Computed properties of Ga4AlN3P2 (C2)

The starting structure is that of GaN (F-43m), with 2/5 of the N replaced by P and 1/5 of the Ga replaced by Al in one ordered arrangement.

We optimised the atoms and lattice with plane-wave PBEsol in our DFT code, keeping the symmetry. We then ran G0W0@PBEsol (VASP) on the result. For comparison we relaxed it with the machine-learned potential PET-OMat-S.

Computing times, on virtual CPUs of a shared AMD EPYC server
Method | k-points | One run
PBEsol (our DFT code) | 6×6×4 | 34 s on 1 CPU
r2SCAN (VASP) | 6×6×4 | not given
HSE06 (our DFT code) | 3×3×2 | 46 s on 1 CPU
HISS (our DFT code) | 3×3×2 | 44 s on 1 CPU
G0W0@PBEsol (VASP) | 5×5×4 | not given
PET-OMat-S | n/a | under 1 s on 1 CPU
One run is the wall time to compute the 10-atom cell from scratch, at fixed geometry with those k-points, plus any analysis of its bands, orbitals and charges, which differs between methods. Semilocal runs correct the energies, forces and stresses of HSE06 (our DFT code) and HISS (our DFT code) for a coarse k-mesh, and a single run's time leaves them out.

The G0W0@PBEsol gap is rough, as its basis and k-mesh aren't fully converged. The formation energy's elemental references include orthorhombic P.

data_Ga4AlN3P2
_symmetry_space_group_name_H-M 'C2'
_symmetry_Int_Tables_number 5
_cell_length_a 10.763
_cell_length_b 4.874
_cell_length_c 7.615
_cell_angle_alpha 90
_cell_angle_beta 134.44
_cell_angle_gamma 90
loop_
_atom_site_label
_atom_site_fract_x
_atom_site_fract_y
_atom_site_fract_z
N1 0.11 0.2458 0.3118
N2 0 0.7443 0.5
Al1 0 0.0867 0
P1 0.1968 0.752 0.1061
Ga1 0.3136 0.4678 0.4337
Ga2 0.0673 0.4939 0.7587

At 0 K, PBEsol finds no imaginary vibration at the zone centre.

Property | Method and value
Band gap (eV) | PBEsol gives 1.36, G0W0@PBEsol gives 2.35
Formation energy (eV/atom) | PBEsol gives −0.464, PET-OMat-S gives −0.434
Volume per atom (Å³) | PBEsol gives 14.26, PET-OMat-S gives 14.73
Bulk modulus (GPa) | PBEsol gives 133, PET-OMat-S gives 117

In PBEsol the gap is direct; the valence edge is mainly P p and N p; the conduction edge is mainly Ga s and N s. Local-orbital optB88-vdW in the program CP2K has no result, as it failed a test of convergence.